Crystal record: Cs3IrF6 (C2/m)

The starting structure is a calculated one from the Alexandria database (agm003571554).

How was it computed?
We optimised the atoms and lattice with plane-wave HSE06, keeping the symmetry. We then ran r2SCAN+rVV10+SOC and the hybrid HSEsol+SOC on the result. For comparison we relaxed it with r2SCAN.

Computing times, on virtual CPUs of a shared Intel Xeon server
Method | k-points | One run
HSE06 | 5×5×4 | 96 s on 2 CPUs
r2SCAN | 5×5×4 | 72 s on 1 CPU
r2SCAN+rVV10+SOC | 5×5×4 | 1.9 min on 2 CPUs
HSEsol+SOC | 3×3×2 | 3.6 min on 2 CPUs
One run is the wall time to compute the 10-atom cell from scratch, at fixed geometry with those k-points, plus any analysis of its bands, orbitals and charges, which differs between methods.

HSEsol is HSE06's screened hybrid on PBEsol in place of PBE.

Where are the atoms?
data_Cs3IrF6
_symmetry_space_group_name_H-M 'C2/m'
_symmetry_Int_Tables_number 12
_cell_length_a 11.536
_cell_length_b 6.612
_cell_length_c 6.962
_cell_angle_alpha 90
_cell_angle_beta 123.85
_cell_angle_gamma 90
loop_
_atom_site_label
_atom_site_fract_x
_atom_site_fract_y
_atom_site_fract_z
F1 0.2997 0 0.226
F2 0.0437 0.2858 0.3436
Cs1 0 0 0
Cs2 0.24 0 0.7324
Ir1 0 0.5 0.5

Ir has 6 F at 2.01 to 2.02 Å.

What does the calculation predict?
Band gap (eV): HSE06 gives 4.50, r2SCAN gives 3.08, r2SCAN+rVV10+SOC gives 2.74, HSEsol+SOC gives 3.92
Formation energy (eV/atom): HSE06 gives −2.405, r2SCAN gives −2.503
Volume per atom (Å³): HSE06 gives 22.05, r2SCAN gives 21.58

In HSE06 the gap is nearly direct.

What is known of its stability?
At 0 K, PBEsol in a DFT program finds almost no stiffness against one strain.